Relaxed structures: Na2YTlBr6

One point defect at a time was put into Na2YTlBr6: Y-on-Na antisite (site 2 of 2); Br vacancy (site 1 of 2); Y vacancy. The perfect cell has 40 atoms. Its lattice was held, and the atoms relaxed.

Na2YTlBr6 (R3), relaxed in r2SCAN:
{"group": "R3", "cell": {"a": 7.501, "c": 20.574}, "sites": [["Br", "9b", 0.0069, 0.322, 0.7492], ["Br", "9b", 0.0217, 0.6175, 0.2573], ["Na", "3a", 0, 0, 0.0014], ["Na", "3a", 0, 0, 0.4858], ["Tl", "3a", 0, 0, 0.1962], ["Y", "3a", 0, 0, 0.6778]]}

Na2YTlBr6 (R3), relaxed in PBEsol:
{"group": "R3", "cell": {"a": 7.455, "c": 20.346}, "sites": [["Br", "9b", 0.0108, 0.356, 0.4167], ["Br", "9b", 0.0252, 0.6253, 0.2576], ["Na", "3a", 0, 0, 0.0003], ["Na", "3a", 0, 0, 0.4851], ["Tl", "3a", 0, 0, 0.1943], ["Y", "3a", 0, 0, 0.6781]]}

A neutral Y-on-Na antisite (site 2 of 2) in Na2YTlBr6 (R3), 40-atom cell, relaxed in r2SCAN:
{"group": "R3", "cell": {"a": 15.003, "c": 20.574}, "sites": [["Br", "9b", 0.0076, 0.337, 0.083], ["Br", "9b", 0.0128, 0.8369, 0.0863], ["Br", "9b", 0.0367, 0.6749, 0.9278], ["Br", "9b", 0.0406, 0.177, 0.9255], ["Br", "9b", 0.1405, 0.4629, 0.9236], ["Br", "9b", 0.1621, 0.0172, 0.5837], ["Br", "9b", 0.1633, 0.1611, 0.7428], ["Br", "9b", 0.1638, 0.1559, 0.4172], ["Na", "3a", 0, 0, 0.0063], ["Na", "9b", 0.0022, 0.5031, 0.4851], ["Na", "9b", 0.1645, 0.3346, 0.3352], ["Tl", "3a", 0, 0, 0.1997], ["Tl", "9b", 0.1706, 0.8191, 0.5261], ["Y", "3a", 0, 0, 0.5039], ["Y", "3a", 0, 0, 0.6655], ["Y", "9b", 0.1668, 0.3353, 0.0127]]}

A neutral Y-on-Na antisite (site 2 of 2) in Na2YTlBr6 (R3), 40-atom cell, relaxed in PBEsol:
{"group": "R3", "cell": {"a": 14.909, "c": 20.346}, "sites": [["Br", "9b", 0.0079, 0.3399, 0.0837], ["Br", "9b", 0.0157, 0.8386, 0.0872], ["Br", "9b", 0.0328, 0.1782, 0.9267], ["Br", "9b", 0.0348, 0.6793, 0.9283], ["Br", "9b", 0.1424, 0.4644, 0.9225], ["Br", "9b", 0.1599, 0.0204, 0.5842], ["Br", "9b", 0.1621, 0.1515, 0.4154], ["Br", "9b", 0.1631, 0.1566, 0.7457], ["Na", "3a", 0, 0, 0.0052], ["Na", "9b", 0.0014, 0.5003, 0.0013], ["Na", "9b", 0.0036, 0.5039, 0.4851], ["Tl", "3a", 0, 0, 0.1971], ["Tl", "9b", 0.1674, 0.824, 0.5242], ["Y", "3a", 0, 0, 0.5018], ["Y", "3a", 0, 0, 0.6678], ["Y", "9b", 0.1641, 0.3348, 0.0126]]}

A neutral Br vacancy (site 1 of 2) in Na2YTlBr6 (R3), 40-atom cell, spin-polarized, relaxed in r2SCAN:
39
Lattice="0 8.6618 6.8582 -7.5013 -4.3309 6.8582 7.5013 -4.3309 6.8582" pbc="T T T"
Na 3.686 -2.226 3.646
Na -3.71 -2.096 3.703
Na 0.027 4.362 3.716
Br 2.362 0.098 5.107
Br -1.248 2.12 5.197
Br -1.184 -2.011 5.263
Y 0.03 0.108 6.661
Na 0.083 -4.185 6.906
Br -2.328 -4.848 8.329
Br 1.619 6.604 8.346
Br 5.112 -4.763 8.399
Br -6.727 -2.029 8.43
Br 0.882 -1.918 8.44
Br 5.314 0.319 8.39
Br 1.342 1.84 8.426
Br -3.002 4.5 8.423
Br -2.1 0.434 8.527
Tl -3.71 -2.194 9.537
Tl 3.813 -2.155 9.721
Tl -0.596 3.699 10.356
Na 0.042 -0.061 10.591
Br -4.749 0.105 11.824
Br -1.25 -2.345 11.934
Br -1.204 -6.462 12.029
Br 2.383 -4.296 12.043
Br 2.575 0.09 12.027
Br 6.128 2.233 11.985
Br 2.471 4.18 11.974
Br -4.915 4.274 12.03
Y -3.758 2.154 13.44
Y -0.037 -4.361 13.467
Y 3.755 2.194 13.476
Na -3.767 -2.148 13.634
Na 3.722 -2.156 13.714
Na -7.441 4.257 13.736
Br -2.723 0.133 15.075
Br 1.292 -2.61 15.24
Br 1.602 2.546 15.272
Tl 0.085 0.045 16.584

A neutral Br vacancy (site 1 of 2) in Na2YTlBr6 (R3), 40-atom cell, spin-polarized, relaxed in PBEsol:
39
Lattice="0 8.608 6.782 -7.4547 -4.304 6.782 7.4547 -4.304 6.782" pbc="T T T"
Na 3.691 -2.187 3.651
Na -3.702 -2.102 3.674
Na 0.021 4.31 3.691
Br -1.133 -2.027 5.137
Br 2.342 0.107 5.055
Br -1.261 2.04 5.091
Y 0.009 0.063 6.571
Na 0.037 -4.228 6.795
Na 0.04 8.562 6.827
Br -2.39 -4.791 8.243
Br 5.025 -4.699 8.308
Br -6.593 -1.987 8.32
Br 5.308 0.266 8.311
Br 1.308 1.798 8.319
Br -2.924 4.488 8.326
Br 1.556 6.53 8.301
Br 0.835 -1.931 8.351
Br -2.114 0.371 8.392
Tl -3.66 -2.178 9.524
Tl 3.726 -2.13 9.621
Tl -0.364 3.876 10.065
Na 0.005 0.044 10.506
Br -4.706 0.094 11.709
Br -1.236 -2.312 11.832
Br 2.471 4.144 11.836
Br -1.138 -6.406 11.881
Br 2.361 -4.226 11.871
Br 2.601 0.091 11.865
Br 6.095 2.238 11.858
Br -4.927 4.189 11.874
Y -0.01 -4.317 13.32
Y -3.808 2.13 13.338
Y 3.736 2.172 13.326
Na -3.726 -2.152 13.519
Na 3.709 -2.133 13.56
Br -2.731 0.155 14.958
Br 1.279 -2.572 15.085
Br 1.579 2.457 15.086
Tl 0.059 0.024 16.425

A neutral Y vacancy in Na2YTlBr6 (R3), 40-atom cell, relaxed in r2SCAN (doubtful: the result may have an error that comes from the set-up or the analysis):
{"group": "R3", "cell": {"a": 15.003, "c": 20.574}, "sites": [["Br", "9b", 0.0024, 0.3286, 0.4175], ["Br", "9b", 0.0161, 0.8439, 0.0806], ["Br", "9b", 0.0222, 0.1812, 0.924], ["Br", "9b", 0.0377, 0.6831, 0.9246], ["Br", "9b", 0.0685, 0.1783, 0.6049], ["Br", "9b", 0.1368, 0.467, 0.925], ["Br", "9b", 0.1707, 0.6842, 0.4238], ["Br", "9b", 0.1724, 0.6834, 0.0888], ["Na", "3a", 0, 0, 0.5085], ["Na", "3a", 0, 0, 0.9947], ["Na", "9b", 0.1654, 0.8302, 0.8169], ["Na", "9b", 0.1798, 0.3796, 0.3148], ["Tl", "3a", 0, 0, 0.1969], ["Tl", "9b", 0.1607, 0.8205, 0.515], ["Y", "9b", 0.1627, 0.3368, 0.0122]]}

A neutral Y vacancy in Na2YTlBr6 (R3), 40-atom cell, relaxed in PBEsol (doubtful: the result may have an error that comes from the set-up or the analysis):
{"group": "R3", "cell": {"a": 14.909, "c": 20.346}, "sites": [["Br", "9b", 0.0045, 0.3253, 0.4182], ["Br", "9b", 0.0192, 0.8466, 0.0802], ["Br", "9b", 0.021, 0.1846, 0.924], ["Br", "9b", 0.04, 0.6844, 0.9238], ["Br", "9b", 0.0806, 0.1828, 0.6107], ["Br", "9b", 0.1394, 0.47, 0.9247], ["Br", "9b", 0.1709, 0.684, 0.4222], ["Br", "9b", 0.171, 0.6831, 0.0902], ["Na", "3a", 0, 0, 0.5133], ["Na", "3a", 0, 0, 0.9919], ["Na", "9b", 0.1675, 0.8313, 0.8154], ["Na", "9b", 0.1792, 0.3818, 0.3129], ["Tl", "3a", 0, 0, 0.1939], ["Tl", "9b", 0.157, 0.8178, 0.5144], ["Y", "9b", 0.163, 0.3384, 0.0119]]}
